Relaxed structures: Ba2ZnMoO6

In Ba2ZnMoO6, one O atom in 24 was replaced by N or Cl. All runs used one cell of 40 atoms, in which the atoms and the lattice relaxed.

N substituting for O in Ba2ZnMoO6 (Fm-3m), 1 in 24, spin-polarized, relaxed in PBE:
{"group": "P4mm", "cell": {"a": 8.213, "c": 8.15}, "sites": [["Ba", "4d", 0.2445, 0.2445, 0.2515], ["Ba", "4d", 0.2548, 0.2548, 0.7531], ["Mo", "1a", 0, 0, 0.9958], ["Mo", "1b", 0.5, 0.5, 0.0263], ["Mo", "2c", 0, 0.5, 0.5011], ["N", "1b", 0.5, 0.5, 0.2452], ["O", "1a", 0, 0, 0.2378], ["O", "1a", 0, 0, 0.7619], ["O", "1b", 0.5, 0.5, 0.7428], ["O", "2c", 0, 0.5, 0.2607], ["O", "2c", 0, 0.5, 0.737], ["O", "4e", 0, 0.236, 0], ["O", "4e", 0, 0.2641, 0.5001], ["O", "4f", 0.2348, 0.5, 0.4964], ["O", "4f", 0.2637, 0.5, 0.9956], ["Zn", "1a", 0, 0, 0.5028], ["Zn", "1b", 0.5, 0.5, 0.499], ["Zn", "2c", 0, 0.5, 0.0021]]}
